Crystal record: Ni2PtSi (Pmm2)

Ni2PtSi was derived from Ni2GeSi (Pmm2; itself made from NiSi by substitution) by replacing Ge by Pt.

How was it computed?
The geometry is from PBE (VASP, 500 eV cutoff) under symmetry constraints. Values from the machine-learned potential PET-OMat-S follow a separate relaxation.

Computing times, on virtual CPUs of a shared server
Method | k-points | One run
PBE (VASP) | 12×12×8 | 1.7 min on 1 CPU
PET-OMat-S | n/a | under 1 s on 1 CPU
One run is the wall time to compute the 4-atom cell from scratch, at fixed geometry with those k-points, plus any analysis of its bands, orbitals and charges, which differs between methods.

The cell's proportions changed by 30% as it relaxed. The density of states is a broadened average over interpolated bands, and can be 20% or more from the value at the Fermi level itself. The properties listed below are for a state with no moment on Ni. A review of the runs doubts the density of states, as the average over energy may be far from the value at the Fermi level itself, and can even change the other way.

What does the calculation predict?
Formation energy (eV/atom): PBE gives −0.337, PET-OMat-S gives −0.343
Volume per atom (Å³): PBE gives 12.26, PET-OMat-S gives 12.21
Bulk modulus (GPa): PET-OMat-S gives 210
Density of states within 0.4 eV of E_F (states/eV per atom): PBE gives 0.76

It has no band gap in PBE, and the states at the Fermi level are mainly Ni d.

What is known of its stability?
At 0 K, PET-OMat-S finds no imaginary vibration in a supercell of 64 atoms.

Where are the atoms?
{"space_group": "Pmm2 (No. 25)", "abc_angstrom": [2.732, 3.382, 5.309], "angles": [90, 90, 90], "sites": [["Si", "1d", 0.5, 0.5, 0.8463], ["Ni", "1a", 0, 0, 0.6305], ["Ni", "1d", 0.5, 0.5, 0.4053], ["Pt", "1a", 0, 0, 0.1179]]}